Triclinic Al2InGa3As2N4 from first principles

This crystal was built from InGaAs2 (P3m1; itself made from GaAs by substitution) by replacing 66.7% of the In by Al in an ordered pattern, then replacing 66.7% of the As by N in an ordered pattern.

We optimised the atoms and lattice with plane-wave PBEsol in our DFT code. We then ran the hybrid HSE06@PBE (GPAW) on the result. For comparison we relaxed it with the machine-learned potential PET-MAD-S 1.6.

Computing times, on virtual CPUs of a shared Intel Xeon (Granite Rapids) server
Method | k-points | One run
PBEsol (our DFT code) | 4×4×4 | not given
rSCAN (GPAW) | 4×4×4 | 8.4 min on 6 CPUs
HSE06@PBE (GPAW) | 2×3×3 | 3.1 min on 2 CPUs
PET-MAD-S 1.6 | n/a | under 1 s on 1 CPU
One run is the wall time to compute the 12-atom cell from scratch, at fixed geometry with those k-points, plus any analysis of its bands, orbitals and charges, which differs between methods.

The crystal is triclinic, P1 (No. 1), with a = 5.645 Å, b = 5.941 Å, c = 6.035 Å, α = 60.8°, β = 89.9°, γ = 88.9°. Its sites are Ga (0.544, 0.994, 0.730), (0.476, 0.622, 1/3), (0.476, 0.382, 0.965); N (0.634, 0.645, 0.026), (0.591, 0.350, 0.672), (0.128, 0.674, 0.296), (0.127, 0.347, 0.008); As (0.637, 0.999, 0.330), (0.125, 0.976, 0.672); Al (0.977, 0.613, 0.050), (0.065, 0.004, 0.262); In (0.975, 0.394, 0.656).

At 0 K, PBEsol finds no imaginary vibration at the zone centre. Its PBEsol energy of mixing from Al2InGa3As6 and Al2InGa3N6 in the P31m structure is +151 meV/atom.

Property | Method and value
Band gap (eV) | PBEsol gives 1.22, HSE06@PBE gives 2.14
Formation energy (eV/atom) | PBEsol gives −0.473, PET-MAD-S 1.6 gives −0.554
Volume per atom (Å³) | PBEsol gives 14.72, PET-MAD-S 1.6 gives 14.77
Bulk modulus (GPa) | PBEsol gives 130, PET-MAD-S 1.6 gives 131

In PBEsol the gap is direct in this ordered cell; the valence edge is mainly As p and N p.